Relaxed structures: Ni3GeSe4

The Ni and Ge atoms of Ni3GeSe4 were arranged in different patterns on the sites that they share. All patterns used one cell of 16 atoms with 8 of these sites, and the atoms and the lattice relaxed.

Ni3GeSe4 (Fmm2), relaxed in r2SCAN:
{"group": "Fmm2", "cell": {"a": 7.624, "b": 7.639, "c": 10.83}, "sites": [["Ge", "4a", 0, 0, 0.5001], ["Ni", "4a", 0, 0, 0.0001], ["Ni", "8b", 0.25, 0.25, 0.2503], ["Se", "8c", 0, 0.2364, 0.1317], ["Se", "8d", 0.2365, 0, 0.868]]}

Ni3GeSe4 (Fmm2), relaxed in PBEsol:
{"group": "Fmm2", "cell": {"a": 7.584, "b": 7.599, "c": 10.759}, "sites": [["Ge", "4a", 0, 0, 0.5], ["Ni", "4a", 0, 0, 0.0001], ["Ni", "8b", 0.25, 0.25, 0.2503], ["Se", "8c", 0, 0.2339, 0.1329], ["Se", "8d", 0.2339, 0, 0.8667]]}

Ni3GeSe4 (Amm2), relaxed in r2SCAN:
{"group": "Amm2", "cell": {"a": 3.783, "b": 7.644, "c": 10.92}, "sites": [["Ge", "2b", 0.5, 0, 0.49], ["Ni", "2b", 0.5, 0, 0.0064], ["Ni", "4d", 0, 0.2413, 0.2496], ["Se", "2a", 0, 0, 0.126], ["Se", "2a", 0, 0, 0.6391], ["Se", "4e", 0.5, 0.2335, 0.8696]]}

Ni3GeSe4 (Amm2), relaxed in PBEsol:
{"group": "Amm2", "cell": {"a": 3.758, "b": 7.62, "c": 10.824}, "sites": [["Ge", "2b", 0.5, 0, 0.4895], ["Ni", "2b", 0.5, 0, 0.0063], ["Ni", "4d", 0, 0.241, 0.2498], ["Se", "2a", 0, 0, 0.126], ["Se", "2a", 0, 0, 0.6413], ["Se", "4e", 0.5, 0.23, 0.8687]]}

Ni3GeSe4 (Pmm2), relaxed in r2SCAN:
{"group": "Pmm2", "cell": {"a": 3.815, "b": 7.649, "c": 5.424}, "sites": [["Ge", "1c", 0.5, 0, 0.4726], ["Ni", "1d", 0.5, 0.5, 0.5227], ["Ni", "2g", 0, 0.2538, 0.9997], ["Se", "1a", 0, 0, 0.776], ["Se", "1b", 0, 0.5, 0.7535], ["Se", "2h", 0.5, 0.2746, 0.2379]]}

Ni3GeSe4 (Pmm2), relaxed in PBEsol:
{"group": "Pmm2", "cell": {"a": 3.783, "b": 7.661, "c": 5.36}, "sites": [["Ge", "1c", 0.5, 0, 0.4701], ["Ni", "1d", 0.5, 0.5, 0.5224], ["Ni", "2g", 0, 0.2539, 0.9994], ["Se", "1a", 0, 0, 0.7806], ["Se", "1b", 0, 0.5, 0.7552], ["Se", "2h", 0.5, 0.2784, 0.2365]]}

Ni3GeSe4 (Pc), relaxed in PBEsol:
{"group": "Pc", "cell": {"a": 6.599, "b": 7.632, "c": 6.497, "beta": 109.55}, "sites": [["Ge", "2a", 0.9873, 0.3632, 0.9781], ["Ni", "2a", 0.5026, 0.134, 0.0246], ["Ni", "2a", 0.5151, 0.3647, 0.487], ["Ni", "2a", 0.9902, 0.1326, 0.5011], ["Se", "2a", 0.1364, 0.0985, 0.8715], ["Se", "2a", 0.1456, 0.3615, 0.3854], ["Se", "2a", 0.5942, 0.373, 0.8604], ["Se", "2a", 0.6286, 0.1067, 0.3921]]}
